Relaxed structures: Mo4SSe5Te2

Biaxial strain was applied to Mo4SSe5Te2 in the (0001) plane. Positive strain is tensile. The atoms and the rest of the lattice relaxed, so that the only stress is the imposed one.

Mo4SSe5Te2 (P3m1), relaxed in PBE+D3(BJ) (GPAW):
{"group": "P3m1", "cell": {"a": 3.311, "c": 25.708}, "sites": [["Mo", "1a", 0, 0, 0.3744], ["Mo", "1a", 0, 0, 0.8706], ["Mo", "1c", "2/3", "1/3", 0.1297], ["Mo", "1c", "2/3", "1/3", 0.6344], ["S", "1a", 0, 0, 0.6919], ["Se", "1a", 0, 0, 0.1937], ["Se", "1c", "2/3", "1/3", 0.3096], ["Se", "1c", "2/3", "1/3", 0.439], ["Se", "1c", "2/3", "1/3", 0.8058], ["Se", "1c", "2/3", "1/3", 0.9351], ["Te", "1a", 0, 0, 0.0558], ["Te", "1a", 0, 0, 0.56]]}

Mo4SSe5Te2 (P3m1), -0.8% biaxial strain in the (0001) plane, relaxed in PBE+D3(BJ) (GPAW):
{"group": "P3m1", "cell": {"a": 3.284, "c": 25.792}, "sites": [["Mo", "1a", 0, 0, 0.3745], ["Mo", "1a", 0, 0, 0.8705], ["Mo", "1c", "2/3", "1/3", 0.1297], ["Mo", "1c", "2/3", "1/3", 0.6344], ["S", "1a", 0, 0, 0.6921], ["Se", "1a", 0, 0, 0.1939], ["Se", "1c", "2/3", "1/3", 0.3096], ["Se", "1c", "2/3", "1/3", 0.4392], ["Se", "1c", "2/3", "1/3", 0.8056], ["Se", "1c", "2/3", "1/3", 0.9352], ["Te", "1a", 0, 0, 0.0556], ["Te", "1a", 0, 0, 0.5598]]}

Mo4SSe5Te2 (P3m1), +0.8% biaxial strain in the (0001) plane, relaxed in PBE+D3(BJ) (GPAW):
{"group": "P3m1", "cell": {"a": 3.337, "c": 25.627}, "sites": [["Mo", "1a", 0, 0, 0.3744], ["Mo", "1a", 0, 0, 0.8705], ["Mo", "1c", "2/3", "1/3", 0.1298], ["Mo", "1c", "2/3", "1/3", 0.6343], ["S", "1a", 0, 0, 0.6917], ["Se", "1a", 0, 0, 0.1936], ["Se", "1c", "2/3", "1/3", 0.3098], ["Se", "1c", "2/3", "1/3", 0.4388], ["Se", "1c", "2/3", "1/3", 0.8059], ["Se", "1c", "2/3", "1/3", 0.9349], ["Te", "1a", 0, 0, 0.056], ["Te", "1a", 0, 0, 0.5602]]}

Mo4SSe5Te2 (P3m1), +1.6% biaxial strain in the (0001) plane, relaxed in PBE+D3(BJ) (GPAW):
{"group": "P3m1", "cell": {"a": 3.364, "c": 25.54}, "sites": [["Mo", "1a", 0, 0, 0.3744], ["Mo", "1a", 0, 0, 0.8706], ["Mo", "1c", "2/3", "1/3", 0.1297], ["Mo", "1c", "2/3", "1/3", 0.6343], ["S", "1a", 0, 0, 0.6915], ["Se", "1a", 0, 0, 0.1934], ["Se", "1c", "2/3", "1/3", 0.3099], ["Se", "1c", "2/3", "1/3", 0.4387], ["Se", "1c", "2/3", "1/3", 0.8061], ["Se", "1c", "2/3", "1/3", 0.9348], ["Te", "1a", 0, 0, 0.0561], ["Te", "1a", 0, 0, 0.5603]]}

Mo4SSe5Te2 (P3m1), +1.6% biaxial strain in the (0001) plane, other dimensions held, relaxed in PBE+D3(BJ) (GPAW):
{"group": "P3m1", "cell": {"a": 3.364, "c": 25.705}, "sites": [["Mo", "1a", 0, 0, 0.3745], ["Mo", "1a", 0, 0, 0.8706], ["Mo", "1c", "2/3", "1/3", 0.1297], ["Mo", "1c", "2/3", "1/3", 0.6343], ["S", "1a", 0, 0, 0.6912], ["Se", "1a", 0, 0, 0.193], ["Se", "1c", "2/3", "1/3", 0.3103], ["Se", "1c", "2/3", "1/3", 0.4384], ["Se", "1c", "2/3", "1/3", 0.8065], ["Se", "1c", "2/3", "1/3", 0.9345], ["Te", "1a", 0, 0, 0.0565], ["Te", "1a", 0, 0, 0.5607]]}
